Relaxed structures: In2AlP2Sb

One point defect at a time was put into In2AlP2Sb: Sb-on-P antisite (next to 5 In); H interstitial. The perfect cell has 30 atoms. Its lattice was held, and the atoms relaxed.

In2AlP2Sb (I4mm), relaxed in PBE:
{"group": "I4mm", "cell": {"a": 3.708, "c": 20.667}, "sites": [["Al", "2a", 0, 0, 0.4963], ["In", "2a", 0, 0, 0.2026], ["In", "2a", 0, 0, 0.8586], ["P", "2a", 0, 0, 0.3254], ["P", "2a", 0, 0, 0.984], ["Sb", "2a", 0, 0, 0.6332]]}

A neutral Sb-on-P antisite (next to 5 In) in In2AlP2Sb (I4mm), 30-atom cell, relaxed in PBE:
{"group": "I4", "cell": {"a": 8.291, "c": 20.667}, "sites": [["Al", "2a", 0, 0, 0.6916], ["Al", "8c", 0.1002, 0.6949, 0.2025], ["In", "2a", 0, 0, 0.0814], ["In", "2a", 0, 0, 0.3484], ["In", "8c", 0.1046, 0.7027, 0.8365], ["In", "8c", 0.1278, 0.3377, 0.9867], ["P", "2a", 0, 0, 0.2165], ["P", "8c", 0.0969, 0.6958, 0.3676], ["P", "8c", 0.1011, 0.7029, 0.712], ["Sb", "2a", 0, 0, 0.5567], ["Sb", "2a", 0, 0, 0.9136], ["Sb", "8c", 0.1526, 0.3351, 0.5676]]}

A neutral H interstitial in In2AlP2Sb (I4mm), 30-atom cell, relaxed in PBE:
{"group": "I4", "cell": {"a": 8.291, "c": 20.667}, "sites": [["Al", "2a", 0, 0, 0.6933], ["Al", "8c", 0.0999, 0.6944, 0.2045], ["H", "2a", 0, 0, 0.9379], ["In", "2a", 0, 0, 0.088], ["In", "2a", 0, 0, 0.3544], ["In", "8c", 0.1046, 0.7004, 0.8377], ["In", "8c", 0.1369, 0.3588, 0.9915], ["P", "2a", 0, 0, 0.2215], ["P", "2a", 0, 0, 0.8681], ["P", "8c", 0.1012, 0.7009, 0.7131], ["P", "8c", 0.102, 0.6942, 0.3717], ["Sb", "2a", 0, 0, 0.5584], ["Sb", "8c", 0.1621, 0.3368, 0.5684]]}
